Crystal record: K2AgAuSe2 (P-6m2)

K2AgAuSe2 was built from K2AgAuTe2 (P-6m2) by replacing Te by Se.

How was it computed?
Our DFT code relaxed the cell in r2SCAN, with our DFT code's soft PAW datasets, plane waves to 500 eV, Gaussian smearing of 0.1 eV. A copy was also relaxed with the hybrid HSE06 (our DFT code), PBEsol (our DFT code) and the machine-learned potential MACE-MPA-0.

Computing times, on virtual CPUs of a shared AMD EPYC server
Method | k-points | One run
r2SCAN (our DFT code) | 9×9×4 | 68 s on 1 CPU
r2SCAN (VASP) | 9×9×4 | not given
PBEsol (our DFT code) | 9×9×4 | 33 s on 1 CPU
MGGAC (VASP) | 9×9×4 | not given
r2SCAN+D3(BJ)-ATM (our DFT code) | 9×9×4 | 43 s on 1 CPU
HSE06 (our DFT code) | 9×9×4 | 64 s on 8 CPUs
MACE-MPA-0 | n/a | under 1 s on 1 CPU
One run is the wall time to compute the 6-atom cell from scratch, at fixed geometry with those k-points, plus any analysis of its bands, orbitals and charges, which differs between methods.

Where are the atoms?
data_K2AgAuSe2
_symmetry_space_group_name_H-M 'P-6m2'
_symmetry_Int_Tables_number 187
_cell_length_a 4.501
_cell_length_b 4.501
_cell_length_c 9.323
_cell_angle_alpha 90
_cell_angle_beta 90
_cell_angle_gamma 120
loop_
_atom_site_label
_atom_site_fract_x
_atom_site_fract_y
_atom_site_fract_z
K1 0 0 0.2492
Ag1 0.3333 0.6667 0
Se1 0.3333 0.6667 0.5
Se2 0.6667 0.3333 0
Au1 0.6667 0.3333 0.5

What is known of its stability?
At 0 K, PBEsol finds no imaginary vibration at the zone centre.

What does the calculation predict?
Property | r2SCAN | HSE06 | PBEsol | MACE-MPA-0
Formation energy (eV/atom) | −0.797 | −0.767 | −0.654 | −0.692
Volume per atom (Å³) | 27.26 | 27.88 | 26.70 | 28.85
Bulk modulus (GPa) | 34 | 32 | 35 | 29
Shear modulus (GPa) | 17 | 15 | 16 | 14
Debye temperature from elasticity (K) | 191 | 184 | 190 | 175
Highest TO phonon at Γ (cm⁻¹) | n/a | 159 | 166 | 152

It has no band gap in r2SCAN. It has none in HSE06 either.